Relaxed structures: AlCl3

One point defect at a time was put into a sheet of AlCl3: Al vacancy; Cl vacancy; Al-on-Cl antisite. The perfect cell has 32 atoms. Its lattice was held, and the atoms relaxed.

A sheet of AlCl3, relaxed in LDA (SIESTA):
32
Lattice="11.7028 -0.0036 0 -5.8483 10.1367 0 0 0 15.6826" pbc="T T F"
Cl 2.495 0.745 6.506
Cl 8.347 0.743 6.506
Cl -0.601 2.534 6.506
Cl 5.25 2.532 6.506
Cl 2.497 4.321 6.506
Cl 8.348 4.319 6.506
Cl -0.429 5.813 6.506
Cl 5.423 5.811 6.506
Cl -3.525 7.602 6.506
Cl 2.326 7.6 6.506
Cl -0.428 9.389 6.506
Cl 5.424 9.388 6.506
Al 4.389 0.843 7.841
Al 10.24 0.841 7.841
Al -1.462 4.223 7.841
Al 4.39 4.222 7.841
Al 1.465 5.912 7.841
Al 7.316 5.91 7.841
Al -4.386 9.292 7.841
Al 1.466 9.29 7.841
Cl 0.431 0.746 9.177
Cl 6.282 0.744 9.177
Cl 3.528 2.533 9.177
Cl 9.38 2.531 9.177
Cl 0.432 4.322 9.177
Cl 6.283 4.32 9.177
Cl -2.493 5.814 9.177
Cl 3.358 5.812 9.177
Cl 0.604 7.601 9.177
Cl 6.456 7.599 9.177
Cl -2.492 9.39 9.177
Cl 3.359 9.388 9.177

A neutral Al vacancy in a sheet of AlCl3, 32-atom cell, spin-polarized, relaxed in r2SCAN (VASP):
31
Lattice="11.8911 -0.0037 0 -5.9424 10.2999 0 0 0 15.6826" pbc="T T F"
Cl 5.284 2.884 5.901
Cl 2.49 4.54 6.174
Cl 5.654 6.203 6.318
Cl 8.552 4.532 6.431
Cl 8.658 0.643 6.506
Cl -0.458 5.933 6.524
Cl 2.372 7.717 6.456
Cl -0.623 2.581 6.574
Cl -0.346 9.662 6.733
Cl 5.796 9.654 6.777
Cl -3.505 7.894 6.886
Cl 2.642 1.157 7.091
Al 4.573 4.431 7.176
Al 1.495 5.971 7.732
Al -1.51 4.305 7.836
Al 7.443 5.998 7.836
Al 1.606 9.37 7.837
Al 10.437 0.866 7.942
Al -4.525 9.271 8.496
Cl 3.294 2.278 8.58
Cl 6.276 4.236 8.785
Cl 6.322 0.615 8.944
Cl 3.454 5.598 8.896
Cl 9.496 2.577 9.149
Cl 0.426 4.395 9.099
Cl -2.623 5.774 9.241
Cl 0.799 7.622 9.169
Cl 3.422 9.534 9.219
Cl 6.372 7.446 9.354
Cl 0.284 0.722 9.499
Cl -2.828 9.428 9.769

A neutral Al vacancy in a sheet of AlCl3, 32-atom cell, spin-polarized, relaxed in PBEsol (VASP):
31
Lattice="11.8566 -0.0037 0 -5.9251 10.2699 0 0 0 15.6826" pbc="T T F"
Cl 5.257 2.857 5.896
Cl 2.465 4.51 6.181
Cl 5.621 6.182 6.327
Cl 8.514 4.525 6.424
Cl 8.643 0.628 6.493
Cl -0.468 5.928 6.531
Cl 2.377 7.676 6.459
Cl -0.624 2.586 6.564
Cl -0.34 9.626 6.743
Cl 5.801 9.641 6.757
Cl -3.487 7.875 6.876
Cl 2.63 1.136 7.1
Al 4.548 4.391 7.194
Al 1.486 5.943 7.74
Al -1.52 4.301 7.836
Al 7.407 5.989 7.835
Al 1.618 9.333 7.839
Al 10.414 0.872 7.934
Al -4.494 9.268 8.476
Cl 3.294 2.283 8.568
Cl 6.258 4.214 8.794
Cl 6.312 0.612 8.936
Cl 3.442 5.553 8.916
Cl 9.452 2.574 9.143
Cl 0.413 4.379 9.109
Cl -2.628 5.766 9.246
Cl 0.815 7.598 9.184
Cl 3.434 9.506 9.218
Cl 6.347 7.44 9.343
Cl 0.29 0.744 9.49
Cl -2.81 9.42 9.774

A neutral Al vacancy in a sheet of AlCl3, 32-atom cell, spin-polarized, relaxed in LDA (SIESTA):
31
Lattice="11.7028 -0.0036 0 -5.8483 10.1367 0 0 0 15.6826" pbc="T T F"
Cl 5.248 2.736 5.964
Cl 2.425 4.413 6.206
Cl 5.512 6.085 6.35
Cl 8.374 4.426 6.425
Cl 8.492 0.658 6.475
Cl -0.477 5.881 6.526
Cl 2.367 7.582 6.47
Cl -0.585 2.557 6.551
Cl -0.412 9.476 6.738
Cl 5.722 9.499 6.712
Cl -3.406 7.766 6.817
Cl 2.574 1.108 7.086
Al 4.489 4.266 7.256
Al -1.508 4.249 7.836
Al 1.465 5.871 7.759
Al 7.302 5.917 7.836
Al 1.555 9.237 7.837
Al 10.274 0.86 7.915
Al -4.378 9.181 8.417
Cl 3.25 2.283 8.584
Cl 6.212 0.683 8.936
Cl 6.201 4.132 8.855
Cl 3.41 5.494 8.962
Cl 9.295 2.538 9.146
Cl 0.418 4.294 9.122
Cl -2.573 5.737 9.246
Cl 0.75 7.515 9.199
Cl 3.394 9.362 9.206
Cl 6.262 7.382 9.323
Cl 0.314 0.76 9.467
Cl -2.673 9.288 9.708

A neutral Cl vacancy in a sheet of AlCl3, 32-atom cell, spin-polarized, relaxed in r2SCAN (VASP):
31
Lattice="11.8911 -0.0037 0 -5.9424 10.2999 0 0 0 15.6826" pbc="T T F"
Cl 8.534 0.709 6.475
Cl 5.091 2.472 6.479
Cl -0.633 2.623 6.504
Cl 2.506 4.434 6.504
Cl 8.502 4.438 6.495
Cl 5.523 5.836 6.475
Cl -0.44 5.915 6.538
Cl 2.312 7.73 6.495
Cl 5.72 9.7 6.479
Cl -3.56 7.759 6.551
Cl -0.475 9.539 6.551
Al 10.466 0.871 7.807
Al 4.416 4.245 7.807
Al -1.496 4.311 7.842
Al 1.477 6.026 7.842
Al 7.412 6.004 7.814
Al 1.501 9.458 7.814
Al 4.377 0.76 7.943
Al -4.331 9.464 7.943
Cl 6.376 0.745 9.139
Cl 9.584 2.562 9.139
Cl 6.332 4.379 9.106
Cl 3.394 5.854 9.139
Cl 6.572 7.722 9.139
Cl 3.448 9.579 9.106
Cl 0.477 0.774 9.177
Cl 3.551 2.548 9.177
Cl 0.399 4.461 9.178
Cl -2.601 5.85 9.18
Cl 0.697 7.753 9.18
Cl -2.505 9.494 9.394

A neutral Cl vacancy in a sheet of AlCl3, 32-atom cell, spin-polarized, relaxed in PBEsol (VASP):
31
Lattice="11.8566 -0.0037 0 -5.9251 10.2699 0 0 0 15.6826" pbc="T T F"
Cl 8.513 0.71 6.471
Cl 5.076 2.464 6.473
Cl -0.625 2.618 6.5
Cl 2.493 4.418 6.5
Cl 8.476 4.421 6.491
Cl 5.503 5.817 6.471
Cl -0.443 5.905 6.537
Cl -3.548 7.731 6.547
Cl 2.309 7.707 6.491
Cl -0.47 9.507 6.547
Cl 5.704 9.671 6.473
Al 10.437 0.87 7.807
Al 4.401 4.232 7.807
Al -1.492 4.3 7.842
Al 1.471 6.01 7.842
Al 7.388 5.984 7.814
Al 1.5 9.431 7.814
Al 4.367 0.759 7.941
Al -4.321 9.434 7.941
Cl 6.361 0.748 9.14
Cl 9.554 2.554 9.143
Cl 6.315 4.362 9.109
Cl 3.386 5.84 9.143
Cl 6.547 7.7 9.14
Cl 3.441 9.548 9.109
Cl 0.475 0.775 9.181
Cl 3.538 2.542 9.181
Cl 0.397 4.448 9.184
Cl -2.595 5.836 9.185
Cl 0.694 7.733 9.185
Cl -2.496 9.462 9.401

A neutral Cl vacancy in a sheet of AlCl3, 32-atom cell, spin-polarized, relaxed in LDA (SIESTA):
31
Lattice="11.7028 -0.0036 0 -5.8483 10.1367 0 0 0 15.6826" pbc="T T F"
Cl 8.385 0.734 6.465
Cl 5.039 2.426 6.465
Cl -0.585 2.59 6.493
Cl 2.44 4.335 6.493
Cl 8.345 4.331 6.488
Cl 5.411 5.774 6.465
Cl -0.457 5.862 6.532
Cl -3.461 7.626 6.535
Cl 2.318 7.609 6.488
Cl -0.48 9.346 6.535
Cl 5.621 9.518 6.465
Al 10.301 0.86 7.806
Al -1.476 4.246 7.843
Al 4.344 4.178 7.806
Al 1.452 5.935 7.843
Al 7.29 5.91 7.816
Al 1.478 9.313 7.816
Al 4.292 0.736 7.936
Al -4.245 9.322 7.936
Cl 6.289 0.773 9.138
Cl 6.251 4.275 9.116
Cl 6.427 7.608 9.138
Cl 3.414 9.394 9.116
Cl 0.49 0.806 9.182
Cl 3.447 2.512 9.182
Cl 9.392 2.52 9.151
Cl 0.41 4.36 9.191
Cl -2.545 5.793 9.195
Cl 3.361 5.796 9.151
Cl 0.648 7.635 9.195
Cl -2.437 9.294 9.423

A neutral Al-on-Cl antisite in a sheet of AlCl3, 32-atom cell, relaxed in r2SCAN (VASP):
32
Lattice="11.8911 -0.0037 0 -5.9424 10.2999 0 0 0 15.6826" pbc="T T F"
Cl -3.67 7.67 6.428
Cl -0.343 9.59 6.428
Cl -0.645 2.458 6.54
Cl 2.655 4.362 6.54
Cl 8.558 4.405 6.491
Cl -0.348 5.754 6.451
Cl 2.312 7.665 6.491
Cl 8.43 0.734 6.56
Cl 5.642 2.789 6.57
Cl 5.554 5.939 6.56
Cl 5.17 9.38 6.57
Al 2.479 0.856 6.685
Al 4.698 1.073 7.746
Al -4.762 9.343 7.746
Al -1.455 4.251 7.828
Al 1.509 5.961 7.828
Al 7.513 6.006 7.821
Al 1.449 9.371 7.821
Al 10.284 0.798 7.906
Al 4.57 4.366 7.906
Cl -2.645 9.736 8.948
Cl 0.46 4.355 9.14
Cl -2.457 5.911 9.105
Cl 0.573 7.659 9.105
Cl 6.368 0.67 9.197
Cl 9.511 2.599 9.166
Cl 6.467 4.518 9.235
Cl 3.398 5.937 9.166
Cl 6.641 7.692 9.197
Cl 3.261 9.532 9.235
Cl 0.211 0.646 9.256
Cl 3.796 2.714 9.256

A neutral Al-on-Cl antisite in a sheet of AlCl3, 32-atom cell, relaxed in PBEsol (VASP):
32
Lattice="11.8566 -0.0037 0 -5.9251 10.2699 0 0 0 15.6826" pbc="T T F"
Cl -0.336 5.72 6.432
Cl -3.654 7.671 6.423
Cl -0.365 9.569 6.423
Cl -0.621 2.43 6.542
Cl 2.654 4.32 6.542
Cl 8.54 4.395 6.475
Cl 2.3 7.639 6.475
Cl 8.398 0.731 6.553
Cl 5.647 2.782 6.574
Cl 5.543 5.928 6.553
Cl 5.144 9.336 6.574
Al 2.409 0.961 6.734
Al 4.673 1.067 7.75
Al -1.445 4.231 7.82
Al 1.508 5.934 7.82
Al 7.499 5.995 7.813
Al -4.741 9.324 7.75
Al 1.435 9.34 7.813
Al 10.251 0.781 7.908
Al 4.571 4.348 7.908
Cl -2.646 9.722 8.958
Cl 0.465 4.331 9.139
Cl -2.434 5.898 9.094
Cl 0.559 7.625 9.094
Cl 6.349 0.657 9.203
Cl 9.475 2.589 9.156
Cl 6.464 4.506 9.236
Cl 3.394 5.925 9.156
Cl 6.632 7.665 9.203
Cl 3.242 9.491 9.236
Cl 0.197 0.635 9.283
Cl 3.799 2.713 9.283

A neutral Al-on-Cl antisite in a sheet of AlCl3, 32-atom cell, relaxed in LDA (SIESTA):
32
Lattice="11.7028 -0.0036 0 -5.8483 10.1367 0 0 0 15.6826" pbc="T T F"
Cl -0.352 5.679 6.428
Cl -3.557 7.581 6.416
Cl -0.394 9.406 6.416
Cl 8.285 0.742 6.535
Cl -0.568 2.397 6.524
Cl 2.598 4.224 6.524
Cl 8.416 4.312 6.463
Cl 5.455 5.865 6.535
Cl 2.298 7.538 6.463
Cl 5.582 2.724 6.563
Cl 5.092 9.197 6.563
Al 2.293 1.095 6.771
Al 4.572 1.017 7.755
Al -1.428 4.181 7.823
Al 1.484 5.862 7.823
Al 7.398 5.923 7.81
Al -4.628 9.22 7.755
Al 1.413 9.225 7.81
Al 10.132 0.757 7.907
Al 4.517 4.273 7.907
Cl -2.576 9.536 8.995
Cl 9.32 2.551 9.149
Cl 0.479 4.24 9.141
Cl -2.389 5.85 9.103
Cl 3.371 5.874 9.149
Cl 0.52 7.529 9.103
Cl 6.286 0.68 9.201
Cl 6.4 4.407 9.237
Cl 6.509 7.564 9.201
Cl 3.225 9.331 9.237
Cl 0.221 0.67 9.306
Cl 3.698 2.677 9.306
